Relaxed structures: WMoTe4

A uniaxial stress strained WMoTe4 along [1-100]. Positive strain is tensile. The atoms and the rest of the lattice relaxed, so that the only stress is the imposed one.

WMoTe4 (P-6m2), -1.6% uniaxial strain along [1-100], relaxed in rVV10:
{"group": "Amm2", "cell": {"a": 14.292, "b": 3.611, "c": 6.131}, "sites": [["Mo", "2a", 0, 0, 0.3332], ["Te", "4c", 0.1283, 0, 0.9983], ["Te", "4c", 0.3713, 0, 0.3351], ["W", "2b", 0.5, 0, 0.0001]]}

WMoTe4 (P-6m2), -0.8% uniaxial strain along [1-100], relaxed in rVV10:
{"group": "Amm2", "cell": {"a": 14.268, "b": 3.604, "c": 6.18}, "sites": [["Mo", "2a", 0, 0, 0.3331], ["Te", "4c", 0.1282, 0, 0.999], ["Te", "4c", 0.3714, 0, 0.3343], ["W", "2b", 0.5, 0, 0.0002]]}

WMoTe4 (P-6m2), +0.8% uniaxial strain along [1-100], relaxed in rVV10:
{"group": "Amm2", "cell": {"a": 14.218, "b": 3.592, "c": 6.28}, "sites": [["Mo", "2a", 0, 0, 0.6665], ["Te", "4c", 0.1281, 0, 0.9991], ["Te", "4c", 0.3715, 0, 0.6676], ["W", "2b", 0.5, 0, 0.0001]]}

WMoTe4 (P-6m2), +1.6% uniaxial strain along [1-100], relaxed in rVV10:
{"group": "Amm2", "cell": {"a": 14.192, "b": 3.586, "c": 6.33}, "sites": [["Mo", "2a", 0, 0, 0.6663], ["Te", "4c", 0.128, 0, 0.9983], ["Te", "4c", 0.3716, 0, 0.6684], ["W", "2b", 0.5, 0, 0.0003]]}

WMoTe4 (P-6m2), +1.6% uniaxial strain along [1-100], other dimensions held, relaxed in rVV10:
{"group": "Amm2", "cell": {"a": 14.24, "b": 3.597, "c": 6.33}, "sites": [["Mo", "2a", 0, 0, 0.6664], ["Te", "4c", 0.1275, 0, 0.9986], ["Te", "4c", 0.3722, 0, 0.6681], ["W", "2b", 0.5, 0, 0.0002]]}
